Sr3CaGe4 (Cm)

This crystal was derived from SrGe (Cmcm) by replacing 25% of the Sr by Ca in an ordered pattern.

How was it computed?
r2SCAN: meta-GGA DFT, gave the structure
PBEsol: plane-wave DFT, relaxed for itself
MACE-MPA-0: machine-learned potential, relaxed for itself

Computing times, on virtual CPUs of a shared Intel Xeon server
Method | k-points | One run
r2SCAN | 6×6×6 | 5.1 min on 1 CPU
PBEsol | 6×6×6 | 2.3 min on 1 CPU
r2SCAN (second run) | 6×6×6 | 3.8 min on 1 CPU
MACE-MPA-0 | n/a | under 1 s on 1 CPU
One run is the wall time to compute the 8-atom cell from scratch, at fixed geometry with those k-points, plus any analysis of its bands, orbitals and charges, which differs between methods.

The density of states is a broadened average over interpolated bands, and can be 20% or more from the value at the Fermi level itself.

Where are the atoms?
data_Sr3CaGe4
_symmetry_space_group_name_H-M 'Cm'
_symmetry_Int_Tables_number 8
_cell_length_a 9.517
_cell_length_b 8.281
_cell_length_c 6.123
_cell_angle_alpha 90
_cell_angle_beta 112.87
_cell_angle_gamma 90
loop_
_atom_site_label
_atom_site_fract_x
_atom_site_fract_y
_atom_site_fract_z
Ge1 0.6628 0 0.1445
Ge2 0.1568 0 0.1341
Ge3 0.0886 0.251 0.8541
Ca1 0.8097 0 0.7404
Sr1 0.3057 0 0.7215
Sr2 0.4439 0.2497 0.2757

What is known of its stability?
At 0 K, r2SCAN finds no imaginary vibration at the zone centre. Its r2SCAN energy of mixing from SrGe and CaGe in the Cmcm structure is +10 meV/atom.

What does the calculation predict?
Property | r2SCAN | PBEsol | MACE-MPA-0
Formation energy (eV/atom) | −0.723 | −0.670 | −0.635
Volume per atom (Å³) | 27.79 | 26.98 | 28.19
Bulk modulus (GPa) | n/a | 44 | 40
Density of states within 0.4 eV of E_F (states/eV per atom) | 0.36 | 0.42 | n/a
Shear modulus (GPa) | n/a | 30 | 27
Debye temperature from elasticity (K) | n/a | 282 | 271

It has no band gap in r2SCAN, and the states at the Fermi level are mainly Ge p and Sr d.